Relaxed structures: SrHf3As4

In SrHf3As4, one Hf atom in 18 (site 2 of 2) was replaced by Sc, Ti or Zr. All runs used one cell of 48 atoms, in which the atoms and the lattice relaxed.

SrHf3As4 (P63/mmc), relaxed in r2SCAN:
{"group": "P6_3/mmc", "cell": {"a": 3.908, "c": 26.536}, "sites": [["As", "4e", 0, 0, 0.1716], ["As", "4f", "1/3", "2/3", 0.0573], ["Hf", "2a", 0, 0, 0], ["Hf", "4f", "1/3", "2/3", 0.6151], ["Sr", "2c", "1/3", "2/3", 0.25]]}

SrHf3As4 (P63/mmc), relaxed in PBEsol:
{"group": "P6_3/mmc", "cell": {"a": 3.87, "c": 26.288}, "sites": [["As", "4e", 0, 0, 0.172], ["As", "4f", "1/3", "2/3", 0.5574], ["Hf", "2a", 0, 0, 0], ["Hf", "4f", "1/3", "2/3", 0.1148], ["Sr", "2d", "1/3", "2/3", 0.75]]}

Sc substituting for Hf (site 2 of 2) in SrHf3As4 (P63/mmc), 1 in 18, relaxed in r2SCAN:
{"group": "P31m", "cell": {"a": 6.768, "c": 26.593}, "sites": [["As", "1a", 0, 0, 0.0573], ["As", "1a", 0, 0, 0.4419], ["As", "2b", "1/3", "2/3", 0.0573], ["As", "2b", "1/3", "2/3", 0.4423], ["As", "3c", 0, 0.3332, 0.9429], ["As", "3c", 0, 0.3342, 0.557], ["As", "3c", 0, 0.6635, 0.6719], ["As", "3c", 0, 0.666, 0.3282], ["As", "3c", 0, 0.6663, 0.8286], ["As", "3c", 0, 0.6667, 0.1716], ["Hf", "1a", 0, 0, 0.8847], ["Hf", "2b", "1/3", "2/3", 0.6163], ["Hf", "2b", "1/3", "2/3", 0.8848], ["Hf", "3c", 0, 0.3312, 0.3847], ["Hf", "3c", 0, 0.3334, 0.1153], ["Hf", "3c", 0, 0.6665, 0.0002], ["Hf", "3c", 0, 0.67, 0.499], ["Sc", "1a", 0, 0, 0.6165], ["Sr", "1a", 0, 0, 0.2499], ["Sr", "2b", "1/3", "2/3", 0.25], ["Sr", "3c", 0, 0.3322, 0.75]]}

Sc substituting for Hf (site 2 of 2) in SrHf3As4 (P63/mmc), 1 in 18, relaxed in PBEsol:
{"group": "P31m", "cell": {"a": 6.701, "c": 26.332}, "sites": [["As", "1a", 0, 0, 0.0573], ["As", "1a", 0, 0, 0.4421], ["As", "2b", "1/3", "2/3", 0.0574], ["As", "2b", "1/3", "2/3", 0.4423], ["As", "3c", 0, 0.333, 0.5573], ["As", "3c", 0, 0.3331, 0.9427], ["As", "3c", 0, 0.6643, 0.6722], ["As", "3c", 0, 0.6662, 0.3278], ["As", "3c", 0, 0.6663, 0.828], ["As", "3c", 0, 0.6667, 0.1721], ["Hf", "1a", 0, 0, 0.8849], ["Hf", "2b", "1/3", "2/3", 0.6159], ["Hf", "2b", "1/3", "2/3", 0.885], ["Hf", "3c", 0, 0.3319, 0.3851], ["Hf", "3c", 0, 0.3334, 0.1151], ["Hf", "3c", 0, 0.6664, 0.0001], ["Hf", "3c", 0, 0.6683, 0.4991], ["Sc", "1a", 0, 0, 0.6161], ["Sr", "1a", 0, 0, 0.25], ["Sr", "2b", "1/3", "2/3", 0.25], ["Sr", "3c", 0, 0.3324, 0.7499]]}

Ti substituting for Hf (site 2 of 2) in SrHf3As4 (P63/mmc), 1 in 18, relaxed in r2SCAN:
{"group": "P31m", "cell": {"a": 6.755, "c": 26.523}, "sites": [["As", "1a", 0, 0, 0.0573], ["As", "1a", 0, 0, 0.4444], ["As", "2b", "1/3", "2/3", 0.0571], ["As", "2b", "1/3", "2/3", 0.4431], ["As", "3c", 0, 0.3281, 0.5586], ["As", "3c", 0, 0.3337, 0.9423], ["As", "3c", 0, 0.6663, 0.1718], ["As", "3c", 0, 0.667, 0.8276], ["As", "3c", 0, 0.6675, 0.3289], ["As", "3c", 0, 0.6737, 0.6702], ["Hf", "1a", 0, 0, 0.884], ["Hf", "2b", "1/3", "2/3", 0.6162], ["Hf", "2b", "1/3", "2/3", 0.8843], ["Hf", "3c", 0, 0.3323, 0.1152], ["Hf", "3c", 0, 0.3361, 0.3855], ["Hf", "3c", 0, 0.6588, 0.5013], ["Hf", "3c", 0, 0.6682, 0.9998], ["Sr", "1a", 0, 0, 0.2504], ["Sr", "2b", "1/3", "2/3", 0.2502], ["Sr", "3c", 0, 0.3352, 0.7487], ["Ti", "1a", 0, 0, 0.6119]]}

Ti substituting for Hf (site 2 of 2) in SrHf3As4 (P63/mmc), 1 in 18, relaxed in PBEsol:
{"group": "P31m", "cell": {"a": 6.688, "c": 26.273}, "sites": [["As", "1a", 0, 0, 0.0574], ["As", "1a", 0, 0, 0.4446], ["As", "2b", "1/3", "2/3", 0.0572], ["As", "2b", "1/3", "2/3", 0.4432], ["As", "3c", 0, 0.327, 0.5589], ["As", "3c", 0, 0.3337, 0.9422], ["As", "3c", 0, 0.6664, 0.1723], ["As", "3c", 0, 0.6669, 0.3285], ["As", "3c", 0, 0.6673, 0.8271], ["As", "3c", 0, 0.6752, 0.6704], ["Hf", "1a", 0, 0, 0.8843], ["Hf", "2b", "1/3", "2/3", 0.6156], ["Hf", "2b", "1/3", "2/3", 0.8844], ["Hf", "3c", 0, 0.3326, 0.1149], ["Hf", "3c", 0, 0.3345, 0.3859], ["Hf", "3c", 0, 0.6597, 0.5014], ["Hf", "3c", 0, 0.6679, 0.9998], ["Sr", "1a", 0, 0, 0.2504], ["Sr", "2b", "1/3", "2/3", 0.2502], ["Sr", "3c", 0, 0.3361, 0.7486], ["Ti", "1a", 0, 0, 0.6121]]}

Zr substituting for Hf (site 2 of 2) in SrHf3As4 (P63/mmc), 1 in 18, relaxed in r2SCAN:
{"group": "P31m", "cell": {"a": 6.77, "c": 26.554}, "sites": [["As", "1a", 0, 0, 0.0574], ["As", "1a", 0, 0, 0.4424], ["As", "2b", "1/3", "2/3", 0.0574], ["As", "2b", "1/3", "2/3", 0.4425], ["As", "3c", 0, 0.3333, 0.9429], ["As", "3c", 0, 0.3367, 0.5569], ["As", "3c", 0, 0.6647, 0.672], ["As", "3c", 0, 0.6665, 0.8287], ["As", "3c", 0, 0.6665, 0.1716], ["As", "3c", 0, 0.6673, 0.3283], ["Hf", "1a", 0, 0, 0.885], ["Hf", "2b", "1/3", "2/3", 0.6158], ["Hf", "2b", "1/3", "2/3", 0.8851], ["Hf", "3c", 0, 0.333, 0.1151], ["Hf", "3c", 0, 0.3352, 0.3847], ["Hf", "3c", 0, 0.6661, 0.4999], ["Hf", "3c", 0, 0.667, 0.0001], ["Sr", "1a", 0, 0, 0.2499], ["Sr", "2b", "1/3", "2/3", 0.2499], ["Sr", "3c", 0, 0.3326, 0.7501], ["Zr", "1a", 0, 0, 0.6134]]}

Zr substituting for Hf (site 2 of 2) in SrHf3As4 (P63/mmc), 1 in 18, relaxed in PBEsol:
{"group": "P31m", "cell": {"a": 6.705, "c": 26.299}, "sites": [["As", "1a", 0, 0, 0.0574], ["As", "1a", 0, 0, 0.4422], ["As", "2b", "1/3", "2/3", 0.0574], ["As", "2b", "1/3", "2/3", 0.4427], ["As", "3c", 0, 0.3333, 0.9428], ["As", "3c", 0, 0.3367, 0.557], ["As", "3c", 0, 0.6652, 0.6723], ["As", "3c", 0, 0.6665, 0.8282], ["As", "3c", 0, 0.6665, 0.172], ["As", "3c", 0, 0.6671, 0.3279], ["Hf", "1a", 0, 0, 0.8853], ["Hf", "2b", "1/3", "2/3", 0.6154], ["Hf", "2b", "1/3", "2/3", 0.8854], ["Hf", "3c", 0, 0.3331, 0.1148], ["Hf", "3c", 0, 0.3344, 0.3851], ["Hf", "3c", 0, 0.6668, 0.0001], ["Hf", "3c", 0, 0.6679, 0.4999], ["Sr", "1a", 0, 0, 0.2499], ["Sr", "2b", "1/3", "2/3", 0.2499], ["Sr", "3c", 0, 0.3328, 0.7501], ["Zr", "1a", 0, 0, 0.6134]]}
